Relaxed structures: ReSTe

Films of ReSTe were cut with (001) or (110) faces. Each has the bulk's composition, and bare surfaces. The in-plane lattice was held at the bulk's, and all atoms relaxed.

The (110) surface of ReSTe (F-43m), 8.8 Å film, relaxed in PBEsol (VASP):
30
Lattice="10.0311 0 0 0 7.0931 0 0 0 20.079" pbc="T T F"
S 6.013 1.954 6.235
S 6.013 5.139 6.235
Te 1.362 1.582 6.349
Te 1.362 5.511 6.349
Re 3.874 2.316 6.74
Re 3.874 4.777 6.74
Re 6.092 3.547 7.905
S 8.774 0 8.182
Te 3.773 0 8.305
Te 8.848 3.547 8.252
S 3.875 3.547 8.604
Re 1.034 0 8.652
Re 9.128 1.379 10.039
S 1.376 1.837 10.039
Te 6.417 1.783 10.039
S 1.376 5.256 10.039
Te 6.417 5.31 10.039
Re 9.128 5.714 10.039
Re 1.034 0 11.426
S 3.875 3.547 11.475
Te 3.773 0 11.774
Te 8.848 3.547 11.827
S 8.774 0 11.897
Re 6.092 3.547 12.173
Re 3.874 2.316 13.339
Re 3.874 4.777 13.339
Te 1.362 1.582 13.729
Te 1.362 5.511 13.729
S 6.013 1.954 13.844
S 6.013 5.139 13.844
